SnGeS4 (P2221)

SnGeS4 was derived from GeS2 (I-42d) by making a 2 + 2 superlattice of Ge and Sn (001) planes.

Method
r2SCAN: meta-GGA DFT (VASP), gave the structure
HSE06: hybrid DFT (VASP), relaxed for itself
PBEsol: plane-wave DFT (VASP), relaxed for itself
MACE-MPA-0: machine-learned potential, relaxed for itself

Computing times, on virtual CPUs of a shared Intel Xeon server
Method | k-points | One run
r2SCAN (VASP) | 5×5×3 | 4.8 min on 2 CPUs
PBEsol (VASP) | 5×5×3 | 3.9 min on 1 CPU
HSE06 (VASP) | 3×3×2 | 7.7 min on 16 CPUs
MACE-MPA-0 | n/a | under 1 s on 1 CPU
One run is the wall time to compute the 12-atom cell from scratch, at fixed geometry with those k-points, plus any analysis of its bands, orbitals and charges, which differs between methods. Semilocal runs correct the energies, forces and stresses of HSE06 (VASP) for a coarse k-mesh, and a single run's time leaves them out.

The formation energy's elemental references include the S8 molecule. The HSE06 k-mesh is coarse, which can put its gap about 0.05 eV off.

Structure
data_SnGeS4
_symmetry_space_group_name_H-M 'P2221'
_symmetry_Int_Tables_number 17
_cell_length_a 5.769
_cell_length_b 9.568
_cell_length_c 5.728
_cell_angle_alpha 90
_cell_angle_beta 90
_cell_angle_gamma 90
loop_
_atom_site_label
_atom_site_fract_x
_atom_site_fract_y
_atom_site_fract_z
S1 0.7478 0.5 0
S2 0.7715 0 0
S3 0.233 0.2326 0.0116
Sn1 0.5 0.3642 0.25
Ge1 0 0.115 0.25

Sn has 4 S at 2.40 to 2.41 Å; Ge has 4 S at 2.22 to 2.24 Å.

Properties
Property | Method and value
Band gap (eV) | r2SCAN gives 2.65, HSE06 gives 3.43, PBEsol gives 2.06
Formation energy (eV/atom) | r2SCAN gives −0.414, HSE06 gives −0.362, PBEsol gives −0.327, MACE-MPA-0 gives −0.322
Volume per atom (Å³) | r2SCAN gives 26.35, HSE06 gives 26.95, PBEsol gives 25.42, MACE-MPA-0 gives 27.30
Mean static permittivity | PBEsol gives 9.8
Bulk modulus (GPa) | r2SCAN gives 20, PBEsol gives 17, MACE-MPA-0 gives 18
Harmonic-mean electron mass (m_e) | r2SCAN gives 0.465, HSE06 gives 0.460, PBEsol gives 0.370

In r2SCAN the gap is direct in this ordered cell; the valence edge is mainly S p; the conduction edge is mainly S p and Sn s.

Stability
At 0 K, PBEsol finds no imaginary vibration at the zone centre.